Relaxed structures: Pd5Au2Te

In Pd5Au2Te, one Pd atom in 20 (next to 8 Pd and 4 Te) was replaced by Cu or Ag. All runs used one cell of 32 atoms, in which the atoms and the lattice relaxed.

Pd5Au2Te (C2/m), relaxed in r2SCAN (our DFT code):
{"group": "C2/m", "cell": {"a": 5.854, "b": 5.855, "c": 8.18, "beta": 110.95}, "sites": [["Au", "4i", 0.2491, 0, 0.4984], ["Pd", "2a", 0, 0, 0], ["Pd", "8j", 0.1262, 0.25, 0.7527], ["Te", "2b", 0, 0.5, 0]]}

Pd5Au2Te (C2/m), relaxed in PBEsol (our DFT code):
{"group": "C2/m", "cell": {"a": 5.768, "b": 5.771, "c": 8.169, "beta": 110.63}, "sites": [["Au", "4i", 0.2496, 0, 0.499], ["Pd", "2a", 0, 0, 0], ["Pd", "8j", 0.1263, 0.25, 0.7526], ["Te", "2b", 0, 0.5, 0]]}

Pd5Au2Te (C2/m), relaxed in SOGGA (VASP):
{"group": "C2/m", "cell": {"a": 5.733, "b": 5.737, "c": 8.143, "beta": 110.57}, "sites": [["Au", "4i", 0.2496, 0, 0.4992], ["Pd", "2a", 0, 0, 0], ["Pd", "8j", 0.1264, 0.25, 0.7527], ["Te", "2b", 0, 0.5, 0]]}

Pd5Au2Te (C2/m), relaxed in HSE06 (our DFT code):
{"group": "C2/m", "cell": {"a": 5.907, "b": 5.912, "c": 8.016, "beta": 111.58}, "sites": [["Au", "4i", 0.2491, 0, 0.4983], ["Pd", "2a", 0, 0, 0], ["Pd", "8j", 0.128, 0.2499, 0.7564], ["Te", "2b", 0, 0.5, 0]]}

Cu substituting for Pd (next to 8 Pd and 4 Te) in Pd5Au2Te (C2/m), 1 in 20, relaxed in r2SCAN (our DFT code):
{"group": "C2/m", "cell": {"a": 11.831, "b": 11.836, "c": 8.008, "beta": 111.6}, "sites": [["Au", "4i", 0.1229, 0, 0.499], ["Au", "4i", 0.1267, 0.5, 0.4992], ["Au", "8j", 0.1257, 0.2481, 0.5032], ["Cu", "2a", 0, 0, 0], ["Pd", "2b", 0, 0.5, 0], ["Pd", "4e", 0.25, 0.25, 0], ["Pd", "8j", 0.0627, 0.1217, 0.7639], ["Pd", "8j", 0.0627, 0.3742, 0.7492], ["Pd", "8j", 0.1814, 0.1219, 0.2386], ["Pd", "8j", 0.1878, 0.3742, 0.2485], ["Te", "4g", 0, 0.2552, 0], ["Te", "4i", 0.2448, 0.5, 0.0001]]}

Cu substituting for Pd (next to 8 Pd and 4 Te) in Pd5Au2Te (C2/m), 1 in 20, relaxed in PBEsol (our DFT code):
{"group": "C2/m", "cell": {"a": 11.613, "b": 11.623, "c": 8.048, "beta": 111.12}, "sites": [["Au", "4i", 0.1235, 0, 0.4999], ["Au", "4i", 0.1266, 0.5, 0.4999], ["Au", "8j", 0.1255, 0.2484, 0.502], ["Cu", "2a", 0, 0, 0], ["Pd", "2b", 0, 0.5, 0], ["Pd", "4e", 0.25, 0.25, 0], ["Pd", "8j", 0.0626, 0.1222, 0.7619], ["Pd", "8j", 0.0629, 0.3742, 0.7496], ["Pd", "8j", 0.1822, 0.1223, 0.2402], ["Pd", "8j", 0.1877, 0.3742, 0.2484], ["Te", "4g", 0, 0.2544, 0], ["Te", "4i", 0.2454, 0.5, 0.9999]]}

Cu substituting for Pd (next to 8 Pd and 4 Te) in Pd5Au2Te (C2/m), 1 in 20, relaxed in SOGGA (VASP):
{"group": "C2/m", "cell": {"a": 11.536, "b": 11.544, "c": 8.031, "beta": 111.03}, "sites": [["Au", "4i", 0.1235, 0, 0.4998], ["Au", "4i", 0.1265, 0.5, 0.4999], ["Au", "8j", 0.1254, 0.2485, 0.5018], ["Cu", "2a", 0, 0, 0], ["Pd", "2b", 0, 0.5, 0], ["Pd", "4e", 0.25, 0.25, 0], ["Pd", "8j", 0.0627, 0.1223, 0.7615], ["Pd", "8j", 0.063, 0.3743, 0.7499], ["Pd", "8j", 0.1824, 0.1225, 0.2404], ["Pd", "8j", 0.1876, 0.3743, 0.2482], ["Te", "4g", 0, 0.2541, 0], ["Te", "4i", 0.2457, 0.5, 0.9997]]}

Cu substituting for Pd (next to 8 Pd and 4 Te) in Pd5Au2Te (C2/m), 1 in 20, relaxed in HSE06 (our DFT code):
{"group": "C2/m", "cell": {"a": 11.96, "b": 11.965, "c": 7.843, "beta": 112.33}, "sites": [["Au", "4i", 0.1227, 0, 0.4987], ["Au", "4i", 0.127, 0.5, 0.4998], ["Au", "8j", 0.1255, 0.248, 0.5028], ["Cu", "2a", 0, 0, 0], ["Pd", "2b", 0, 0.5, 0], ["Pd", "4e", 0.25, 0.25, 0], ["Pd", "8j", 0.0635, 0.3742, 0.7525], ["Pd", "8j", 0.0638, 0.1216, 0.7682], ["Pd", "8j", 0.1801, 0.1221, 0.2343], ["Pd", "8j", 0.1872, 0.3743, 0.2457], ["Te", "4g", 0, 0.2565, 0], ["Te", "4i", 0.2437, 0.5, 0.001]]}

Ag substituting for Pd (next to 8 Pd and 4 Te) in Pd5Au2Te (C2/m), 1 in 20, relaxed in r2SCAN (our DFT code):
{"group": "C2/m", "cell": {"a": 11.869, "b": 11.869, "c": 8.052, "beta": 111.6}, "sites": [["Ag", "2a", 0, 0, 0], ["Au", "4i", 0.123, 0, 0.4957], ["Au", "4i", 0.1255, 0.5, 0.4983], ["Au", "8j", 0.1252, 0.2491, 0.5011], ["Pd", "2b", 0, 0.5, 0], ["Pd", "4e", 0.25, 0.25, 0], ["Pd", "8j", 0.0631, 0.3742, 0.7496], ["Pd", "8j", 0.0641, 0.1245, 0.7559], ["Pd", "8j", 0.186, 0.125, 0.2451], ["Pd", "8j", 0.1886, 0.3744, 0.25], ["Te", "4g", 0, 0.2585, 0], ["Te", "4i", 0.2422, 0.5, 0.0016]]}

Ag substituting for Pd (next to 8 Pd and 4 Te) in Pd5Au2Te (C2/m), 1 in 20, relaxed in PBEsol (our DFT code):
{"group": "C2/m", "cell": {"a": 11.658, "b": 11.667, "c": 8.075, "beta": 111.17}, "sites": [["Ag", "2a", 0, 0, 0], ["Au", "4i", 0.1234, 0, 0.4971], ["Au", "4i", 0.1256, 0.5, 0.499], ["Au", "8j", 0.1251, 0.2491, 0.5004], ["Pd", "2b", 0, 0.5, 0], ["Pd", "4e", 0.25, 0.25, 0], ["Pd", "8j", 0.0631, 0.3743, 0.7497], ["Pd", "8j", 0.0639, 0.1246, 0.7553], ["Pd", "8j", 0.1862, 0.1249, 0.2456], ["Pd", "8j", 0.1883, 0.3745, 0.2497], ["Te", "4g", 0, 0.2575, 0], ["Te", "4i", 0.2428, 0.5, 0.0009]]}

Ag substituting for Pd (next to 8 Pd and 4 Te) in Pd5Au2Te (C2/m), 1 in 20, relaxed in SOGGA (VASP):
{"group": "C2/m", "cell": {"a": 11.588, "b": 11.589, "c": 8.052, "beta": 111.1}, "sites": [["Ag", "2a", 0, 0, 0], ["Au", "4i", 0.1235, 0, 0.4973], ["Au", "4i", 0.1256, 0.5, 0.4992], ["Au", "8j", 0.125, 0.2492, 0.5003], ["Pd", "2b", 0, 0.5, 0], ["Pd", "4e", 0.25, 0.25, 0], ["Pd", "8j", 0.0631, 0.3744, 0.7499], ["Pd", "8j", 0.0639, 0.1247, 0.7553], ["Pd", "8j", 0.1862, 0.125, 0.2455], ["Pd", "8j", 0.1882, 0.3745, 0.2495], ["Te", "4g", 0, 0.2571, 0], ["Te", "4i", 0.2432, 0.5, 0.0007]]}

Ag substituting for Pd (next to 8 Pd and 4 Te) in Pd5Au2Te (C2/m), 1 in 20, relaxed in HSE06 (our DFT code):
{"group": "C2/m", "cell": {"a": 11.968, "b": 11.971, "c": 7.909, "beta": 112.2}, "sites": [["Ag", "2a", 0, 0, 0], ["Au", "4i", 0.1231, 0, 0.4959], ["Au", "4i", 0.1256, 0.5, 0.4987], ["Au", "8j", 0.125, 0.2492, 0.5008], ["Pd", "2b", 0, 0.5, 0], ["Pd", "4e", 0.25, 0.25, 0], ["Pd", "8j", 0.0639, 0.3742, 0.7532], ["Pd", "8j", 0.065, 0.1244, 0.7594], ["Pd", "8j", 0.1849, 0.1251, 0.2413], ["Pd", "8j", 0.1879, 0.3745, 0.2468], ["Te", "4g", 0, 0.2589, 0], ["Te", "4i", 0.2418, 0.5, 0.0021]]}
